Relaxed structures: TaOI2

One point defect at a time was put into a sheet of TaOI2: Ta vacancy; I vacancy (site 1 of 2). The perfect cell has 32 atoms. Its lattice was held, and the atoms relaxed.

A sheet of TaOI2, relaxed in r2SCAN:
32
Lattice="7.7461 7.4905 0 -7.7461 7.4905 0 0 0 17.6785" pbc="T T F"
I -3.873 3.745 6.526
I 0 3.745 6.526
I 3.873 3.745 6.526
I 0 11.236 6.526
I 0 0 6.964
I -3.873 7.491 6.964
I 0 7.491 6.964
I 3.873 7.491 6.964
O -1.937 2.159 8.839
Ta 0 2.206 8.839
O 1.937 2.159 8.839
Ta -3.873 5.284 8.839
O -1.937 5.331 8.839
Ta 0 5.284 8.839
O 1.937 5.331 8.839
Ta 3.873 5.284 8.839
Ta -3.873 9.697 8.839
O -1.937 9.65 8.839
Ta 0 9.697 8.839
O 1.937 9.65 8.839
Ta 3.873 9.697 8.839
O -1.937 12.822 8.839
Ta 0 12.775 8.839
O 1.937 12.822 8.839
I 0 0 10.715
I -3.873 7.491 10.715
I 0 7.491 10.715
I 3.873 7.491 10.715
I -3.873 3.745 11.152
I 0 3.745 11.152
I 3.873 3.745 11.152
I 0 11.236 11.152

A sheet of TaOI2, relaxed in PBEsol:
32
Lattice="7.725 7.4124 0 -7.725 7.4124 0 0 0 17.6785" pbc="T T F"
I -3.863 3.706 6.547
I 0 3.706 6.547
I 3.863 3.706 6.547
I 0 11.119 6.547
I 0 0 6.979
I -3.863 7.412 6.979
I 0 7.412 6.979
I 3.863 7.412 6.979
O -1.931 2.125 8.839
O 1.931 2.125 8.839
Ta 0 2.173 8.839
Ta -3.863 5.24 8.839
Ta 0 5.24 8.839
Ta 3.863 5.24 8.839
O -1.931 5.287 8.839
O 1.931 5.287 8.839
O -1.931 9.538 8.839
O 1.931 9.538 8.839
Ta -3.863 9.585 8.839
Ta 0 9.585 8.839
Ta 3.863 9.585 8.839
O -1.931 12.7 8.839
Ta 0 12.652 8.839
O 1.931 12.7 8.839
I 0 0 10.699
I -3.863 7.412 10.699
I 0 7.412 10.699
I 3.863 7.412 10.699
I -3.863 3.706 11.132
I 0 3.706 11.132
I 3.863 3.706 11.132
I 0 11.119 11.132

A sheet of TaOI2, relaxed in r2SCAN+D3(BJ)-ATM:
32
Lattice="7.7358 7.4606 0 -7.7358 7.4606 0 0 0 17.6785" pbc="T T F"
I -3.868 3.73 6.526
I 0 3.73 6.526
I 3.868 3.73 6.526
I 0 11.191 6.526
I 0 0 6.962
I -3.868 7.461 6.962
I 0 7.461 6.962
I 3.868 7.461 6.962
O -1.934 2.147 8.839
O 1.934 2.147 8.839
Ta 0 2.196 8.839
Ta -3.868 5.265 8.839
O -1.934 5.313 8.839
Ta 0 5.265 8.839
O 1.934 5.313 8.839
Ta 3.868 5.265 8.839
O -1.934 9.608 8.839
O 1.934 9.608 8.839
Ta -3.868 9.657 8.839
Ta 0 9.657 8.839
Ta 3.868 9.657 8.839
Ta 0 12.725 8.839
O -1.934 12.774 8.839
O 1.934 12.774 8.839
I 0 0 10.717
I -3.868 7.461 10.717
I 0 7.461 10.717
I 3.868 7.461 10.717
I -3.868 3.73 11.152
I 0 3.73 11.152
I 3.868 3.73 11.152
I 0 11.191 11.152

A neutral Ta vacancy in a sheet of TaOI2, 32-atom cell, spin-polarized, relaxed in r2SCAN:
31
Lattice="7.7461 7.4905 0 -7.7461 7.4905 0 0 0 17.6785" pbc="T T F"
I -3.851 11.176 6.524
I 3.851 11.176 6.524
I 0 3.813 6.586
I 0 11.304 6.652
I 0 7.539 6.832
I 0 0.158 6.958
I -3.901 7.474 6.964
I 3.901 7.474 6.964
O -1.927 2.173 8.839
O 1.927 2.173 8.839
Ta 0 2.428 8.839
Ta -3.785 5.277 8.839
O -2.045 5.302 8.839
O 2.045 5.302 8.839
Ta 3.785 5.277 8.839
Ta 0 9.231 8.839
O -1.911 9.546 8.839
O 1.911 9.546 8.839
Ta -3.872 9.625 8.839
Ta 3.872 9.625 8.839
O -1.851 12.804 8.839
O 1.851 12.804 8.839
Ta 0 13.068 8.839
I 0 0.158 10.721
I -3.901 7.474 10.714
I 3.901 7.474 10.714
I 0 7.539 10.847
I 0 11.304 11.027
I 0 3.813 11.093
I -3.851 11.176 11.154
I 3.851 11.176 11.154

A neutral Ta vacancy in a sheet of TaOI2, 32-atom cell, spin-polarized, relaxed in r2SCAN+D3(BJ)-ATM:
31
Lattice="7.7358 7.4606 0 -7.7358 7.4606 0 0 0 17.6785" pbc="T T F"
I -3.846 11.133 6.523
I 3.846 11.133 6.523
I 0 3.802 6.582
I 0 11.255 6.65
I 0 7.496 6.838
I 0 0.158 6.96
I -3.894 7.444 6.964
I 3.894 7.444 6.964
O -1.924 2.165 8.839
O 1.924 2.165 8.839
Ta 0 2.425 8.839
Ta -3.775 5.258 8.839
O -2.035 5.281 8.839
O 2.035 5.281 8.839
Ta 3.775 5.258 8.839
Ta 0 9.191 8.839
O -1.908 9.511 8.839
O 1.908 9.511 8.839
Ta -3.867 9.588 8.839
Ta 3.867 9.588 8.839
O -1.852 12.755 8.839
O 1.852 12.755 8.839
Ta 0 13.008 8.839
I 0 0.158 10.718
I -3.894 7.444 10.715
I 3.894 7.444 10.715
I 0 7.496 10.841
I 0 11.255 11.029
I 0 3.802 11.097
I -3.846 11.133 11.155
I 3.846 11.133 11.155

A neutral I vacancy (site 1 of 2) in a sheet of TaOI2, 32-atom cell, relaxed in r2SCAN:
31
Lattice="7.7461 7.4905 0 -7.7461 7.4905 0 0 0 17.6785" pbc="T T F"
I 0 3.856 6.423
I 0 11.125 6.423
I -3.873 3.745 6.559
I 3.873 3.745 6.559
I 0 7.491 6.938
I 0 0 6.982
I -3.883 7.491 7.002
I 3.883 7.491 7.002
Ta 0 2.387 8.685
Ta 0 12.594 8.685
Ta 0 5.337 8.812
Ta 0 9.644 8.812
O -1.889 2.14 8.866
O 1.889 2.14 8.866
Ta -3.88 5.285 8.874
O -1.949 5.338 8.851
O 1.949 5.338 8.851
Ta 3.88 5.285 8.874
O -1.949 9.643 8.851
O 1.949 9.643 8.851
Ta -3.88 9.696 8.874
Ta 3.88 9.696 8.874
O -1.889 12.841 8.866
O 1.889 12.841 8.866
I 0 7.491 10.737
I -3.983 7.491 10.761
I 3.983 7.491 10.761
I 0 3.684 11.116
I 0 11.298 11.116
I -3.873 3.745 11.181
I 3.873 3.745 11.181

A neutral I vacancy (site 1 of 2) in a sheet of TaOI2, 32-atom cell, relaxed in PBEsol:
31
Lattice="7.725 7.4124 0 -7.725 7.4124 0 0 0 17.6785" pbc="T T F"
I 0 3.802 6.445
I 0 11.023 6.445
I -3.863 3.706 6.585
I 3.863 3.706 6.585
I 0 7.412 6.936
I 0 0 6.969
I -3.877 7.412 7.021
I 3.877 7.412 7.021
Ta 0 2.333 8.685
Ta 0 12.491 8.685
O -1.944 5.284 8.841
Ta 0 5.286 8.801
O 1.944 5.284 8.841
O -1.944 9.541 8.841
Ta 0 9.538 8.801
O 1.944 9.541 8.841
O -1.883 2.081 8.888
O 1.883 2.081 8.888
Ta -3.869 5.244 8.879
Ta 3.869 5.244 8.879
Ta -3.869 9.581 8.879
Ta 3.869 9.581 8.879
O -1.883 12.743 8.888
O 1.883 12.743 8.888
I -3.898 7.412 10.749
I 0 7.412 10.698
I 3.898 7.412 10.749
I 0 3.664 11.083
I 0 11.161 11.083
I -3.863 3.706 11.165
I 3.863 3.706 11.165

A neutral I vacancy (site 1 of 2) in a sheet of TaOI2, 32-atom cell, relaxed in r2SCAN+D3(BJ)-ATM:
31
Lattice="7.7358 7.4606 0 -7.7358 7.4606 0 0 0 17.6785" pbc="T T F"
I 0 3.838 6.423
I 0 11.083 6.423
I -3.868 3.73 6.558
I 3.868 3.73 6.558
I 0 7.461 6.94
I 0 0 6.969
I -3.875 7.461 7
I 3.875 7.461 7
Ta 0 2.369 8.682
Ta 0 12.553 8.682
Ta 0 5.314 8.813
Ta 0 9.608 8.813
O -1.887 2.122 8.868
O 1.887 2.122 8.868
Ta -3.875 5.265 8.875
O -1.947 5.317 8.852
O 1.947 5.317 8.852
Ta 3.875 5.265 8.875
O -1.947 9.605 8.852
O 1.947 9.605 8.852
Ta -3.875 9.656 8.875
Ta 3.875 9.656 8.875
O -1.887 12.799 8.868
O 1.887 12.799 8.868
I 0 7.461 10.738
I -3.974 7.461 10.763
I 3.974 7.461 10.763
I 0 3.66 11.115
I 0 11.261 11.115
I -3.868 3.73 11.182
I 3.868 3.73 11.182
